Relaxed structures: MgTe

The amount of Sb in strained MgTe was varied, by putting it in place of one Mg atom in cells of 54, 32 and 16 atoms. In each cell the atoms and the lattice normal to the strained plane relaxed.

Sb substituting for Mg in MgTe (I4/mmm), under +1.5% of biaxial strain in the (001) plane, 3.7% Sb, relaxed in PBEsol (VASP):
{"group": "I4/mmm", "cell": {"a": 12.716, "c": 17.688}, "sites": [["Mg", "4e", 0, 0, 0.3365], ["Mg", "8h", 0.1634, 0.1634, 0.5], ["Mg", "8i", 0, 0.336, 0], ["Mg", "16m", 0.1679, 0.1679, 0.1678], ["Mg", "16n", 0, 0.3341, 0.333], ["Sb", "2a", 0, 0, 0], ["Te", "2b", 0, 0, 0.5], ["Te", "4e", 0, 0, 0.1697], ["Te", "8h", 0.1685, 0.1685, 0], ["Te", "8j", 0, 0.3322, 0.5], ["Te", "16m", 0.1662, 0.1662, 0.334], ["Te", "16n", 0, 0.3326, 0.1664]]}

Sb substituting for Mg in MgTe (I4/mmm), under +1.5% of biaxial strain in the (001) plane, 6.25% Sb, relaxed in PBEsol (VASP):
{"group": "I4/mmm", "cell": {"a": 11.988, "c": 11.79}, "sites": [["Mg", "2a", 0, 0, 0], ["Mg", "4c", 0, 0.5, 0], ["Mg", "8h", 0.2487, 0.2487, 0], ["Mg", "16n", 0, 0.2517, 0.2486], ["Sb", "2b", 0, 0, 0.5], ["Te", "4d", 0, 0.5, 0.25], ["Te", "4e", 0, 0, 0.2459], ["Te", "8f", 0.25, 0.25, 0.25], ["Te", "8i", 0, 0.2504, 0], ["Te", "8j", 0, 0.2528, 0.5]]}

Sb substituting for Mg in MgTe (I4/mmm), under +1.5% of biaxial strain in the (001) plane, 12.5% Sb, spin-polarized, relaxed in PBEsol (VASP):
{"group": "I4/mmm", "cell": {"a": 8.477, "c": 11.912}, "sites": [["Mg", "2b", 0, 0, 0.5], ["Mg", "4c", 0, 0.5, 0], ["Mg", "8f", 0.25, 0.25, 0.25], ["Sb", "2a", 0, 0, 0], ["Te", "4d", 0, 0.5, 0.25], ["Te", "4e", 0, 0, 0.2542], ["Te", "8h", 0.2463, 0.2463, 0.5]]}
